Relaxed structures: Nb3Mo3PtAl

In Nb3Mo3PtAl, one Al atom in 4 was replaced by Zn, Hg or Pb. All runs used one cell of 32 atoms, in which the atoms and the lattice relaxed.

Nb3Mo3PtAl (R3), relaxed in HSE06:
{"group": "R3", "cell": {"a": 7.163, "c": 8.694}, "sites": [["Al", "3a", 0, 0, 0.5027], ["Mo", "9b", 0.0887, 0.4106, 0.419], ["Nb", "9b", 0.0009, 0.741, 0.2454], ["Pt", "3a", 0, 0, 0.0041]]}

Zn substituting for Al in Nb3Mo3PtAl (R3), 1 in 4, relaxed in r2SCAN:
{"group": "R3", "cell": {"a": 14.364, "c": 8.736}, "sites": [["Al", "9b", 0.0005, 0.5003, 0.5021], ["Mo", "9b", 0.0039, 0.3771, 0.7515], ["Mo", "9b", 0.0045, 0.8773, 0.7529], ["Mo", "9b", 0.0397, 0.8296, 0.0848], ["Mo", "9b", 0.1705, 0.7116, 0.0836], ["Nb", "9b", 0.0005, 0.6284, 0.2474], ["Nb", "9b", 0.038, 0.2039, 0.5807], ["Nb", "9b", 0.1291, 0.0005, 0.2473], ["Nb", "9b", 0.167, 0.4612, 0.5803], ["Pt", "3a", 0, 0, 0.0032], ["Pt", "9b", 0.0002, 0.5001, 0.0016], ["Zn", "3a", 0, 0, 0.5005]]}

Zn substituting for Al in Nb3Mo3PtAl (R3), 1 in 4, relaxed in PBEsol:
{"group": "R3", "cell": {"a": 14.26, "c": 8.685}, "sites": [["Al", "9b", 0.0003, 0.5001, 0.5019], ["Mo", "9b", 0.003, 0.3769, 0.751], ["Mo", "9b", 0.0036, 0.8771, 0.7519], ["Mo", "9b", 0.0407, 0.8305, 0.0841], ["Mo", "9b", 0.1697, 0.7113, 0.0832], ["Nb", "9b", 0.0003, 0.1279, 0.2488], ["Nb", "9b", 0.0009, 0.6279, 0.2482], ["Nb", "9b", 0.0384, 0.2049, 0.5816], ["Nb", "9b", 0.1674, 0.4609, 0.5814], ["Pt", "3a", 0, 0, 0.0014], ["Pt", "9b", 0.0002, 0.5001, 0.0004], ["Zn", "3a", 0, 0, 0.501]]}

Zn substituting for Al in Nb3Mo3PtAl (R3), 1 in 4, relaxed in HSE06:
{"group": "R3", "cell": {"a": 14.324, "c": 8.692}, "sites": [["Al", "9b", 0.0008, 0.5005, 0.5026], ["Mo", "9b", 0.0054, 0.3776, 0.7524], ["Mo", "9b", 0.006, 0.8775, 0.7548], ["Mo", "9b", 0.0383, 0.828, 0.0863], ["Mo", "9b", 0.1716, 0.712, 0.0845], ["Nb", "9b", 0.037, 0.202, 0.5784], ["Nb", "9b", 0.0373, 0.7038, 0.5789], ["Nb", "9b", 0.1314, 0.0017, 0.2446], ["Nb", "9b", 0.166, 0.462, 0.5779], ["Pt", "3a", 0, 0, 0.0057], ["Pt", "9b", 0.0003, 0.5, 0.0042], ["Zn", "3a", 0, 0, 0.5002]]}

Hg substituting for Al in Nb3Mo3PtAl (R3), 1 in 4, relaxed in r2SCAN:
{"group": "R3", "cell": {"a": 14.41, "c": 8.769}, "sites": [["Al", "9b", 0.0014, 0.5009, 0.5014], ["Hg", "3a", 0, 0, 0.4992], ["Mo", "9b", 0.003, 0.3774, 0.7494], ["Mo", "9b", 0.0061, 0.8751, 0.7584], ["Mo", "9b", 0.0386, 0.8295, 0.0854], ["Mo", "9b", 0.1665, 0.7146, 0.0784], ["Nb", "9b", 0.0015, 0.6282, 0.2495], ["Nb", "9b", 0.0398, 0.2098, 0.585], ["Nb", "9b", 0.1334, 0.0018, 0.2435], ["Nb", "9b", 0.1678, 0.4612, 0.5801], ["Pt", "3a", 0, 0, 0.0056], ["Pt", "9b", 0.0009, 0.5002, 0.0007]]}

Hg substituting for Al in Nb3Mo3PtAl (R3), 1 in 4, relaxed in PBEsol:
{"group": "R3", "cell": {"a": 14.305, "c": 8.718}, "sites": [["Al", "9b", 0.0008, 0.5005, 0.5013], ["Hg", "3a", 0, 0, 0.5007], ["Mo", "9b", 0.0024, 0.3772, 0.7496], ["Mo", "9b", 0.005, 0.8747, 0.7575], ["Mo", "9b", 0.04, 0.8304, 0.0845], ["Mo", "9b", 0.1662, 0.7138, 0.0784], ["Nb", "9b", 0.0014, 0.6276, 0.2495], ["Nb", "9b", 0.0401, 0.2099, 0.5852], ["Nb", "9b", 0.1315, 0.0011, 0.2451], ["Nb", "9b", 0.1678, 0.4609, 0.5811], ["Pt", "3a", 0, 0, 0.0032], ["Pt", "9b", 0.0005, 0.5001, 0.9999]]}

Hg substituting for Al in Nb3Mo3PtAl (R3), 1 in 4, relaxed in HSE06:
{"group": "R3", "cell": {"a": 14.378, "c": 8.708}, "sites": [["Al", "9b", 0.0013, 0.5011, 0.5021], ["Hg", "3a", 0, 0, 0.4999], ["Mo", "9b", 0.0049, 0.3776, 0.7508], ["Mo", "9b", 0.0079, 0.8751, 0.761], ["Mo", "9b", 0.0369, 0.8285, 0.0868], ["Mo", "9b", 0.1677, 0.7146, 0.08], ["Nb", "9b", 0.0013, 0.63, 0.2485], ["Nb", "9b", 0.0395, 0.2085, 0.581], ["Nb", "9b", 0.1353, 0.0033, 0.2415], ["Nb", "9b", 0.1667, 0.4624, 0.5766], ["Pt", "3a", 0, 0, 0.0067], ["Pt", "9b", 0.0003, 0.4997, 0.0026]]}

Pb substituting for Al in Nb3Mo3PtAl (R3), 1 in 4, relaxed in r2SCAN:
{"group": "R3", "cell": {"a": 14.437, "c": 8.782}, "sites": [["Al", "9b", 0.1667, 0.8331, 0.8319], ["Mo", "9b", 0.0443, 0.3373, 0.5839], ["Mo", "9b", 0.0471, 0.833, 0.5885], ["Mo", "9b", 0.1325, 0.1264, 0.2402], ["Mo", "9b", 0.1626, 0.7063, 0.583], ["Nb", "9b", 0.0009, 0.1328, 0.7574], ["Nb", "9b", 0.0392, 0.7048, 0.0838], ["Nb", "9b", 0.0393, 0.2052, 0.0859], ["Nb", "9b", 0.1615, 0.4545, 0.0812], ["Pb", "3a", 0, 0, 0.4974], ["Pt", "3a", 0, 0, 0.9969], ["Pt", "9b", 0.1664, 0.3334, 0.3328]]}

Pb substituting for Al in Nb3Mo3PtAl (R3), 1 in 4, relaxed in PBEsol:
{"group": "R3", "cell": {"a": 14.33, "c": 8.734}, "sites": [["Al", "9b", 0.0001, 0.5001, 0.4986], ["Mo", "9b", 0.0441, 0.3365, 0.5839], ["Mo", "9b", 0.0466, 0.8324, 0.5885], ["Mo", "9b", 0.1318, 0.1267, 0.2413], ["Mo", "9b", 0.1635, 0.7075, 0.5837], ["Nb", "9b", 0.0003, 0.131, 0.756], ["Nb", "9b", 0.0398, 0.2055, 0.0848], ["Nb", "9b", 0.0399, 0.7055, 0.0836], ["Nb", "9b", 0.1617, 0.4543, 0.0807], ["Pb", "3a", 0, 0, 0.4969], ["Pt", "3a", 0, 0, 0.9989], ["Pt", "9b", 0.1664, 0.3334, 0.3336]]}

Pb substituting for Al in Nb3Mo3PtAl (R3), 1 in 4, relaxed in HSE06:
{"group": "R3", "cell": {"a": 14.399, "c": 8.722}, "sites": [["Al", "9b", 0.1665, 0.8327, 0.8313], ["Mo", "9b", 0.0446, 0.339, 0.5829], ["Mo", "9b", 0.047, 0.835, 0.5869], ["Mo", "9b", 0.1336, 0.1258, 0.2381], ["Mo", "9b", 0.1613, 0.7044, 0.5814], ["Nb", "9b", 0.0021, 0.1349, 0.7595], ["Nb", "9b", 0.0371, 0.2041, 0.0891], ["Nb", "9b", 0.0372, 0.7028, 0.0848], ["Nb", "9b", 0.1625, 0.4563, 0.0848], ["Pb", "3a", 0, 0, 0.4969], ["Pt", "3a", 0, 0, 0.994], ["Pt", "9b", 0.0001, 0.4996, 0.9975]]}
